Relaxed structures: Mg6Y2Zr

One point defect at a time was put into Mg6Y2Zr: Mg vacancy; Zr-on-Y antisite; H interstitial. The perfect cell has 27 atoms. Its lattice was held, and the atoms relaxed.

Mg6Y2Zr (P6/mmm), relaxed in PBEsol:
{"group": "P6/mmm", "cell": {"a": 8.85, "c": 3.18}, "sites": [["Mg", "6k", 0, 0.326, 0.5], ["Y", "2c", "1/3", "2/3", 0], ["Zr", "1a", 0, 0, 0]]}

A neutral Mg vacancy in Mg6Y2Zr (P6/mmm), 27-atom cell, relaxed in PBEsol:
{"group": "Amm2", "cell": {"a": 9.539, "b": 15.328, "c": 8.85}, "sites": [["Mg", "2b", 0.5, 0, 0.6568], ["Mg", "4c", 0.1672, 0, 0.6659], ["Mg", "4c", 0.1973, 0, 0.3258], ["Mg", "4e", 0.5, 0.1338, 0.1829], ["Mg", "4e", 0.5, 0.161, 0.8436], ["Mg", "8f", 0.1637, 0.1636, 0.8342], ["Mg", "8f", 0.166, 0.1612, 0.1632], ["Y", "4d", 0, 0.1655, 0.4951], ["Y", "8f", 0.3342, 0.1749, 0.5103], ["Zr", "2a", 0, 0, 0.9982], ["Zr", "4c", 0.3198, 0, 0.9809]]}

A neutral Zr-on-Y antisite in Mg6Y2Zr (P6/mmm), 27-atom cell, relaxed in PBEsol:
{"group": "P-6m2", "cell": {"a": 8.85, "c": 9.539}, "sites": [["Mg", "6m", 0.0009, 0.327, 0.5], ["Mg", "12o", 0.002, 0.3285, 0.1633], ["Y", "1e", "2/3", "1/3", 0], ["Y", "2h", "1/3", "2/3", 0.3216], ["Y", "2i", "2/3", "1/3", 0.3338], ["Zr", "1a", 0, 0, 0], ["Zr", "1c", "1/3", "2/3", 0], ["Zr", "2g", 0, 0, 0.3347]]}

A neutral H interstitial in Mg6Y2Zr (P6/mmm), 27-atom cell, relaxed in PBEsol:
{"group": "Amm2", "cell": {"a": 9.539, "b": 8.85, "c": 15.328}, "sites": [["H", "2a", 0, 0, 0.0714], ["Mg", "4d", 0, 0.162, 0.8408], ["Mg", "4d", 0, 0.165, 0.1676], ["Mg", "4d", 0, 0.1732, 0.5025], ["Mg", "8f", 0.3333, 0.1629, 0.165], ["Mg", "8f", 0.3333, 0.1742, 0.502], ["Mg", "8f", 0.3335, 0.1631, 0.8387], ["Y", "2b", 0.5, 0, 0.3353], ["Y", "2b", 0.5, 0, 0.6683], ["Y", "4c", 0.1661, 0, 0.6684], ["Y", "4c", 0.1667, 0, 0.3354], ["Zr", "2b", 0.5, 0, 0.0019], ["Zr", "4c", 0.1752, 0, 0.0025]]}

A neutral H interstitial in Mg6Y2Zr (P6/mmm), 27-atom cell, relaxed in r2SCAN:
{"group": "Amm2", "cell": {"a": 9.769, "b": 8.892, "c": 15.401}, "sites": [["H", "2b", 0.5, 0, 0.0731], ["Mg", "4e", 0.5, 0.1619, 0.8409], ["Mg", "4e", 0.5, 0.1652, 0.1676], ["Mg", "4e", 0.5, 0.1723, 0.5022], ["Mg", "8f", 0.1664, 0.1625, 0.8391], ["Mg", "8f", 0.1666, 0.1626, 0.1646], ["Mg", "8f", 0.1668, 0.1752, 0.5018], ["Y", "2a", 0, 0, 0.3353], ["Y", "2a", 0, 0, 0.6683], ["Y", "4c", 0.3331, 0, 0.3351], ["Y", "4c", 0.3337, 0, 0.6683], ["Zr", "2a", 0, 0, 0.0014], ["Zr", "4c", 0.3299, 0, 0.0029]]}
